Monoclinic MoAl2Cu3 from first principles

This crystal was modelled from WAl5 (R32) by replacing W by Mo, then replacing 60% of the Al by Cu in an ordered pattern.

Method
We optimised the atoms and lattice with plane-wave PBEsol in our DFT code, keeping the symmetry. For comparison we relaxed it with the hybrid HSE06 (our DFT code), the machine-learned potential PET-OMat-S and the hybrid HISS (our DFT code).

Computing times, on virtual CPUs of a shared AMD EPYC server
Method | k-points | One run
PBEsol (our DFT code) | 9×9×9 | 86 s on 1 CPU
r2SCAN (VASP) | 9×9×9 | not given
HSE06 (our DFT code) | 7×7×7 | 82 s on 4 CPUs
HISS (our DFT code) | 7×7×7 | 69 s on 4 CPUs
PET-OMat-S | n/a | under 1 s on 1 CPU
One run is the wall time to compute the 6-atom cell from scratch, at fixed geometry with those k-points, plus any analysis of its bands, orbitals and charges, which differs between methods.

A machine-learned potential finds that this structure, once disturbed, distorts and gains at least 88 meV per atom. HSE06 tends to make a metal's bands too wide and its moments too large, so a GGA is often nearer to measurement. HISS tends to make a metal's bands too wide and its moments too large, so a GGA is often nearer to measurement. HISS is a doubly range-separated hybrid on PBE, with exact exchange only at middle range. The density of states is a broadened average over interpolated bands, and can be 20% or more from the value at the Fermi level itself. A review of the runs doubts the formation energy and density of states from HISS (our DFT code) and HSE06 (our DFT code), as a missing or small moment may come from starting with too little spin, or none.

Structure
{"space_group": "C2 (No. 5)", "abc_angstrom": [7.904, 4.602, 5.179], "angles": [90, 122.21, 90], "sites": [["Cu", "4c", 0.3407, 0.0041, 0.023], ["Cu", "2b", 0, 0.8316, 0.5], ["Al", "4c", 0.1696, 0.3281, 0.5012], ["Mo", "2a", 0, 0.004, 0]]}

Properties
Property | Method and value
Formation energy (eV/atom) | PBEsol gives 0.050, HSE06 gives 0.091, PET-OMat-S gives 0.042
Volume per atom (Å³) | PBEsol gives 13.28, HSE06 gives 13.62, PET-OMat-S gives 13.73, HISS gives 13.50
Density of states within 0.4 eV of E_F (states/eV per atom) | PBEsol gives 0.62, HSE06 gives 0.45, HISS gives 0.36

It has no band gap in PBEsol. It has none in HSE06 or HISS either.

Stability
At 0 K, PET-OMat-S finds it unstable against strain. In PBEsol it is unstable against its elements.